Relaxed structures: Sr2CoWO6

In Sr2CoWO6, every Co atom was replaced by Cr, Fe or Ni. Each began in the structure of Sr2CoWO6, and the atoms and the lattice relaxed within its symmetry.

Sr2CrWO6 (Fm-3m), spin-polarized, unstable to distortion according to a learned potential, relaxed in PBEsol (GPAW):
{"group": "Fm-3m", "cell": {"a": 7.784}, "sites": [["Cr", "4b", 0, 0, 0.5], ["O", "24e", 0, 0, 0.2498], ["Sr", "8c", 0.25, 0.25, 0.25], ["W", "4a", 0, 0, 0]]}

Sr2FeWO6 (Fm-3m), spin-polarized, unstable to distortion according to a learned potential, relaxed in PBEsol (GPAW):
{"group": "Fm-3m", "cell": {"a": 7.902}, "sites": [["Fe", "4b", 0, 0, 0.5], ["O", "24e", 0, 0, 0.2436], ["Sr", "8c", 0.25, 0.25, 0.25], ["W", "4a", 0, 0, 0]]}
